Relaxed structures: NbPt

A uniaxial stress strained NbPt along [001]. Positive strain is tensile. Indices refer to the conventional cell of the ordered crystal (Amm2). On the hexagonal axes of the simpler crystal in which Nb and Pt aren't told apart, [001] is of the type <10-10>. The atoms and the rest of the lattice relaxed, so that the only stress is the imposed one.

NbPt (Amm2), relaxed in LDA (VASP):
{"group": "Amm2", "cell": {"a": 4.542, "b": 8.434, "c": 4.966}, "sites": [["Nb", "2a", 0, 0, 0.0367], ["Nb", "4e", 0.5, 0.1706, 0.8291], ["Pt", "2b", 0.5, 0, 0.348], ["Pt", "4d", 0, 0.1682, 0.5196]]}

NbPt (Amm2), relaxed in r2SCAN+SOC (our DFT code):
{"group": "Amm2", "cell": {"a": 4.668, "b": 8.332, "c": 5.109}, "sites": [["Nb", "2a", 0, 0, 0.0651], ["Nb", "4e", 0.5, 0.1708, 0.8116], ["Pt", "2b", 0.5, 0, 0.3291], ["Pt", "4d", 0, 0.1678, 0.5322]]}

NbPt (Amm2), relaxed in SCAN+rVV10 (VASP):
{"group": "Amm2", "cell": {"a": 4.63, "b": 8.251, "c": 5.07}, "sites": [["Nb", "2a", 0, 0, 0.0664], ["Nb", "4e", 0.5, 0.1716, 0.8104], ["Pt", "2b", 0.5, 0, 0.3272], ["Pt", "4d", 0, 0.1675, 0.5338]]}

NbPt (Amm2), relaxed in HSE06 (our DFT code):
{"group": "Amm2", "cell": {"a": 4.659, "b": 8.301, "c": 5.095}, "sites": [["Nb", "2a", 0, 0, 0.0679], ["Nb", "4e", 0.5, 0.1731, 0.8096], ["Pt", "2b", 0.5, 0, 0.329], ["Pt", "4d", 0, 0.1679, 0.5329]]}

NbPt (Amm2), -0.5% uniaxial strain along [001], relaxed in r2SCAN (our DFT code):
{"group": "Amm2", "cell": {"a": 4.678, "b": 8.341, "c": 5.091}, "sites": [["Nb", "2a", 0, 0, 0.0646], ["Nb", "4e", 0.5, 0.1713, 0.8115], ["Pt", "2b", 0.5, 0, 0.3281], ["Pt", "4d", 0, 0.1677, 0.5331]]}

NbPt (Amm2), -0.5% uniaxial strain along [001], relaxed in PBEsol (our DFT code):
{"group": "Amm2", "cell": {"a": 4.576, "b": 8.467, "c": 4.984}, "sites": [["Nb", "2a", 0, 0, 0.0393], ["Nb", "4e", 0.5, 0.1706, 0.8275], ["Pt", "2b", 0.5, 0, 0.3471], ["Pt", "4d", 0, 0.1682, 0.5203]]}

NbPt (Amm2), -0.5% uniaxial strain along [001], relaxed in r2SCAN+SOC (our DFT code):
{"group": "Amm2", "cell": {"a": 4.674, "b": 8.346, "c": 5.085}, "sites": [["Nb", "2a", 0, 0, 0.0639], ["Nb", "4e", 0.5, 0.1711, 0.8121], ["Pt", "2b", 0.5, 0, 0.3293], ["Pt", "4d", 0, 0.1677, 0.5323]]}

NbPt (Amm2), -0.5% uniaxial strain along [001], relaxed in SCAN+rVV10 (VASP):
{"group": "Amm2", "cell": {"a": 4.638, "b": 8.263, "c": 5.045}, "sites": [["Nb", "2a", 0, 0, 0.0656], ["Nb", "4e", 0.5, 0.1717, 0.8108], ["Pt", "2b", 0.5, 0, 0.3269], ["Pt", "4d", 0, 0.1675, 0.534]]}

NbPt (Amm2), +0.5% uniaxial strain along [001], relaxed in r2SCAN (our DFT code):
{"group": "Amm2", "cell": {"a": 4.666, "b": 8.313, "c": 5.143}, "sites": [["Nb", "2a", 0, 0, 0.0672], ["Nb", "4e", 0.5, 0.1707, 0.8105], ["Pt", "2b", 0.5, 0, 0.3273], ["Pt", "4d", 0, 0.1676, 0.5333]]}

NbPt (Amm2), +0.5% uniaxial strain along [001], relaxed in PBEsol (our DFT code):
{"group": "Amm2", "cell": {"a": 4.58, "b": 8.413, "c": 5.034}, "sites": [["Nb", "2a", 0, 0, 0.0447], ["Nb", "4e", 0.5, 0.1705, 0.8243], ["Pt", "2b", 0.5, 0, 0.3441], ["Pt", "4d", 0, 0.1685, 0.5223]]}

NbPt (Amm2), +0.5% uniaxial strain along [001], relaxed in r2SCAN+SOC (our DFT code):
{"group": "Amm2", "cell": {"a": 4.661, "b": 8.317, "c": 5.136}, "sites": [["Nb", "2a", 0, 0, 0.0664], ["Nb", "4e", 0.5, 0.1706, 0.8112], ["Pt", "2b", 0.5, 0, 0.329], ["Pt", "4d", 0, 0.1678, 0.5321]]}

NbPt (Amm2), +0.5% uniaxial strain along [001], relaxed in SCAN+rVV10 (VASP):
{"group": "Amm2", "cell": {"a": 4.622, "b": 8.239, "c": 5.096}, "sites": [["Nb", "2a", 0, 0, 0.0675], ["Nb", "4e", 0.5, 0.1713, 0.81], ["Pt", "2b", 0.5, 0, 0.3273], ["Pt", "4d", 0, 0.1676, 0.5336]]}

NbPt (Amm2), +1% uniaxial strain along [001], relaxed in r2SCAN (our DFT code):
{"group": "Amm2", "cell": {"a": 4.657, "b": 8.304, "c": 5.168}, "sites": [["Nb", "2a", 0, 0, 0.0682], ["Nb", "4e", 0.5, 0.1704, 0.8102], ["Pt", "2b", 0.5, 0, 0.3275], ["Pt", "4d", 0, 0.1679, 0.533]]}

NbPt (Amm2), +1% uniaxial strain along [001], relaxed in PBEsol (our DFT code):
{"group": "Amm2", "cell": {"a": 4.582, "b": 8.388, "c": 5.059}, "sites": [["Nb", "2a", 0, 0, 0.0474], ["Nb", "4e", 0.5, 0.1703, 0.8228], ["Pt", "2b", 0.5, 0, 0.3428], ["Pt", "4d", 0, 0.1685, 0.5231]]}

NbPt (Amm2), +1% uniaxial strain along [001], relaxed in LDA (VASP):
{"group": "Amm2", "cell": {"a": 4.543, "b": 8.385, "c": 5.016}, "sites": [["Nb", "2a", 0, 0, 0.0411], ["Nb", "4e", 0.5, 0.1704, 0.8264], ["Pt", "2b", 0.5, 0, 0.3458], ["Pt", "4d", 0, 0.1684, 0.5212]]}

NbPt (Amm2), +1% uniaxial strain along [001], relaxed in r2SCAN+SOC (our DFT code):
{"group": "Amm2", "cell": {"a": 4.654, "b": 8.305, "c": 5.161}, "sites": [["Nb", "2a", 0, 0, 0.0676], ["Nb", "4e", 0.5, 0.1702, 0.8108], ["Pt", "2b", 0.5, 0, 0.3291], ["Pt", "4d", 0, 0.168, 0.5319]]}

NbPt (Amm2), +1% uniaxial strain along [001], relaxed in SCAN+rVV10 (VASP):
{"group": "Amm2", "cell": {"a": 4.614, "b": 8.228, "c": 5.121}, "sites": [["Nb", "2a", 0, 0, 0.0685], ["Nb", "4e", 0.5, 0.1711, 0.8097], ["Pt", "2b", 0.5, 0, 0.3276], ["Pt", "4d", 0, 0.1677, 0.5332]]}

NbPt (Amm2), +1% uniaxial strain along [001], relaxed in HSE06 (our DFT code):
{"group": "Amm2", "cell": {"a": 4.646, "b": 8.274, "c": 5.146}, "sites": [["Nb", "2a", 0, 0, 0.0704], ["Nb", "4e", 0.5, 0.1721, 0.8085], ["Pt", "2b", 0.5, 0, 0.3284], ["Pt", "4d", 0, 0.168, 0.533]]}

NbPt (Amm2), +1% uniaxial strain along [001], other dimensions held, relaxed in r2SCAN (our DFT code):
{"group": "Amm2", "cell": {"a": 4.672, "b": 8.329, "c": 5.168}, "sites": [["Nb", "2a", 0, 0, 0.0684], ["Nb", "4e", 0.5, 0.1707, 0.8099], ["Pt", "2b", 0.5, 0, 0.3273], ["Pt", "4d", 0, 0.1679, 0.5332]]}

NbPt (Amm2), +1% uniaxial strain along [001], other dimensions held, relaxed in PBEsol (our DFT code):
{"group": "Amm2", "cell": {"a": 4.578, "b": 8.441, "c": 5.059}, "sites": [["Nb", "2a", 0, 0, 0.0462], ["Nb", "4e", 0.5, 0.1705, 0.8237], ["Pt", "2b", 0.5, 0, 0.3439], ["Pt", "4d", 0, 0.1685, 0.5222]]}

NbPt (Amm2), +1% uniaxial strain along [001], other dimensions held, relaxed in r2SCAN+SOC (our DFT code):
{"group": "Amm2", "cell": {"a": 4.668, "b": 8.331, "c": 5.161}, "sites": [["Nb", "2a", 0, 0, 0.0681], ["Nb", "4e", 0.5, 0.1705, 0.8104], ["Pt", "2b", 0.5, 0, 0.3285], ["Pt", "4d", 0, 0.1679, 0.5323]]}

NbPt (Amm2), +1% uniaxial strain along [001], other dimensions held, relaxed in SCAN+rVV10 (VASP):
{"group": "Amm2", "cell": {"a": 4.63, "b": 8.251, "c": 5.121}, "sites": [["Nb", "2a", 0, 0, 0.069], ["Nb", "4e", 0.5, 0.1713, 0.8093], ["Pt", "2b", 0.5, 0, 0.3271], ["Pt", "4d", 0, 0.1677, 0.5336]]}
